Crystal record: YInBr6 (C2)

This crystal was built from InBr3 (C2/m) by replacing 50% of the In by Y in an ordered pattern.

The geometry is from HSE06+D3 (VASP, 450 eV cutoff) under symmetry constraints. Values from r2SCAN+D3(BJ) (our DFT code) follow a separate relaxation.

Computing times, on virtual CPUs of a shared AMD EPYC server
Method | k-points | One run
HSE06+D3 (VASP) | 2×2×2 | not given
r2SCAN+D3(BJ) (our DFT code) | 4×4×4 | 63 s on 1 CPU
r2SCAN+rVV10 (our DFT code) | 4×4×4 | 42 s on 1 CPU
SCAN+rVV10 (VASP) | 4×4×4 | not given
DD-RSH-CAM (VASP) | 2×2×2 | not given
One run is the wall time to compute the 8-atom cell from scratch, at fixed geometry with those k-points, plus any analysis of its bands, orbitals and charges, which differs between methods. One run of DD-RSH-CAM (VASP) leaves out the run for its permittivity. Semilocal runs correct the energies, forces and stresses of HSE06+D3 (VASP) for a coarse k-mesh, and a single run's time leaves them out.

The formation energy's elemental references include the Br2 molecule. HSE06+D3 (VASP): In tests on layered crystals, this functional mostly had a layer's own lattice within 1%, but put the layers 2 to 3% too far apart. The HSE06+D3 k-mesh is coarse, which can put its gap about 0.1 eV off.

The crystal is monoclinic (C2). Its primitive cell in JSON:
{"lattice_angstrom": [[3.4813, -6.0257, -0.0033], [3.4813, 6.0257, -0.0033], [-2.2672, 0.0, 6.5853]], "species": ["Br", "Br", "Br", "Br", "Br", "Br", "Y", "In"], "fractional": [[0.2285, 0.217, 0.241], [0.783, 0.7715, 0.759], [0.0753, 0.4338, 0.7621], [0.9357, 0.5888, 0.2362], [0.5662, 0.9247, 0.2379], [0.4112, 0.0643, 0.7638], [0.8338, 0.1662, 0.0], [0.1664, 0.8336, 0.0]]}

Band gap (eV): HSE06+D3 gives 3.89, r2SCAN+D3(BJ) gives 3.11
Formation energy (eV/atom): r2SCAN+D3(BJ) gives −1.786
Volume per atom (Å³): HSE06+D3 gives 34.52, r2SCAN+D3(BJ) gives 33.00

In HSE06+D3 the valence edge is mainly Br p; the conduction edge is mainly In s and Br p. The hybrid DD-RSH-CAM in the program VASP disagrees on the band gap, giving 5.32 eV. LDA in the program GPAW disagrees on the volume per atom, giving 30.47 Å³.

At 0 K, HSE06+D3 finds no imaginary vibration at the zone centre. Its HSE06+D3 energy of mixing from InBr3 and YBr3 in the C2/m structure is +12 meV/atom.